Relaxed structures: NaAgTa2S6

In NaAgTa2S6, one Ta atom in 6 was replaced by Ti, Hf or W. All runs used one cell of 30 atoms, in which the atoms and the lattice relaxed.

NaAgTa2S6 (C2/m), relaxed in PBE (VASP):
{"group": "C2/m", "cell": {"a": 14.557, "b": 3.409, "c": 7.857, "beta": 93.69}, "sites": [["Ag", "2a", 0, 0, 0], ["Na", "2c", 0, 0, 0.5], ["S", "4i", 0.1109, 0, 0.2376], ["S", "4i", 0.1735, 0.5, 0.5617], ["S", "4i", 0.1756, 0.5, 0.9219], ["Ta", "4i", 0.2391, 0.5, 0.2478]]}

Ti substituting for Ta in NaAgTa2S6 (C2/m), 1 in 6, relaxed in PBE (VASP):
30
Lattice="0.2518 0 -7.8452 -7.2172 5.1209 0.2292 7.2172 5.1209 -0.2292" pbc="T T T"
S 4.927 3.414 -7.356
S 4.937 6.824 -7.371
S -2.281 5.125 -7.142
S 1.803 3.414 -6.028
Ta 3.649 5.115 -6.009
S 1.8 6.832 -6.035
Ta -3.572 3.414 -5.782
S -5.417 5.117 -5.806
Ta -3.568 6.834 -5.78
S 4.872 3.414 -4.587
S 4.868 6.827 -4.563
S -2.349 5.122 -4.334
Na 0.189 3.414 -3.856
Na 0.139 6.821 -3.891
Na -7.078 5.128 -3.662
S 2.598 5.119 -3.504
S -4.621 3.414 -3.282
S -4.619 6.83 -3.275
Ti 3.798 3.414 -2.055
Ta 3.812 6.806 -2.06
S 5.627 5.11 -2.038
S -1.572 3.414 -1.813
Ta -3.406 5.143 -1.831
S -1.591 6.839 -1.808
S 2.517 5.12 -0.702
S -4.695 3.414 -0.472
S -4.701 6.829 -0.473
Ag 0.042 0.054 -0.062
Ag 0.042 6.774 -0.062
Ag 0.033 3.414 -0.04

Hf substituting for Ta in NaAgTa2S6 (C2/m), 1 in 6, relaxed in PBE (VASP):
30
Lattice="0.2502 0 -7.8809 -7.2161 5.1627 0.2288 7.2161 5.1627 -0.2288" pbc="T T T"
S 4.943 3.442 -7.378
S 4.935 6.887 -7.4
S -2.281 5.16 -7.172
S 1.818 3.442 -6.06
S 1.813 6.901 -6.062
Ta 3.654 5.163 -6.035
Ta -3.568 3.442 -5.81
S -5.403 5.145 -5.833
Ta -3.562 6.883 -5.806
S 4.87 3.442 -4.601
S 4.864 6.889 -4.588
S -2.352 5.157 -4.359
Na 7.335 5.161 -4.175
Na 0.179 3.442 -3.883
Na 0.118 6.886 -3.946
S 2.568 5.212 -3.538
S -4.624 3.442 -3.29
S -4.648 6.834 -3.309
Hf 3.804 3.442 -2.07
Ta 3.807 6.883 -2.067
S 5.669 5.225 -2.05
S -1.581 3.442 -1.813
Ta -3.41 5.163 -1.838
S -1.547 6.822 -1.821
S 2.497 5.217 -0.684
S -4.698 3.442 -0.476
S -4.719 6.829 -0.455
Ag 0.045 0.089 -0.04
Ag 0.021 3.442 -0.023
Ag 0.045 6.794 -0.04

W substituting for Ta in NaAgTa2S6 (C2/m), 1 in 6, spin-polarized, relaxed in PBE (VASP):
30
Lattice="0.2551 0 -7.8209 -7.316 5.0619 0.228 7.316 5.0619 -0.228" pbc="T T T"
S 4.972 3.375 -7.372
S 4.98 6.744 -7.356
S -2.337 5.068 -7.128
S 1.806 3.375 -6.009
Ta 3.674 5.063 -5.99
S 1.817 6.739 -6.007
Ta -3.629 3.375 -5.758
S -5.499 5.072 -5.779
Ta -3.642 6.748 -5.762
S 4.921 3.375 -4.534
S 4.923 6.741 -4.538
S -2.394 5.071 -4.31
Na 0.075 3.375 -3.951
Na 0.158 6.741 -3.875
Na -7.158 5.07 -3.647
S 2.646 5.023 -3.499
S -4.664 3.375 -3.276
S -4.67 6.788 -3.271
W 3.923 3.375 -2.058
Ta 3.896 6.724 -2.057
S 5.738 5.033 -2.029
S -1.565 3.375 -1.812
Ta -3.42 5.087 -1.829
S -1.578 6.778 -1.801
S 2.57 5.022 -0.703
S -4.732 3.375 -0.466
S -4.746 6.789 -0.475
Ag 0.032 3.375 -0.039
Ag 0.015 6.777 -0.012
Ag 0.015 10.096 -0.012
